Monoclinic Ir4GeSi3 from first principles

This crystal was modelled from Pt4GeSi3 (Pm; itself made from PtSi by substitution) by replacing Pt by Ir.

The geometry is from PBE (our DFT code, 420 eV cutoff) under symmetry constraints. Values from the machine-learned potential PET-OMat-S follow a separate relaxation.

Computing times, on virtual CPUs of a shared Intel Xeon (Granite Rapids) server
Method | k-points | One run
PBE (our DFT code) | 7×11×7 | 4.4 min on 1 CPU
LAK (VASP) | 7×11×7 | not given
PET-OMat-S | n/a | under 1 s on 1 CPU
One run is the wall time to compute the 8-atom cell from scratch, at fixed geometry with those k-points, plus any analysis of its bands, orbitals and charges, which differs between methods.

The density of states is a broadened average over interpolated bands, and can be 20% or more from the value at the Fermi level itself.

The crystal is monoclinic (Pm). Its primitive cell in extended XYZ format, in Å:
8
Lattice="5.5745 0 -0.0022 0 3.3882 0 -0.002 0 6.2839" pbc="T T T"
Si 1.744 1.694 5.84
Si 1.015 0 2.71
Si 4.56 1.694 3.561
Ge 3.818 0 0.435
Ir 2.783 0 4.413
Ir 2.755 1.694 1.912
Ir 0.019 0 4.945
Ir 0.021 1.694 1.313

At 0 K, PET-OMat-S finds no imaginary vibration in a supercell of 16 atoms.

Formation energy (eV/atom): PBE gives −0.572, PET-OMat-S gives −0.590
Volume per atom (Å³): PBE gives 14.84, PET-OMat-S gives 14.93
Bulk modulus (GPa): PET-OMat-S gives 197
Density of states at E_F (states/eV per atom): PBE gives 0.50

It has no band gap in PBE, and the states at the Fermi level are mainly Ir d.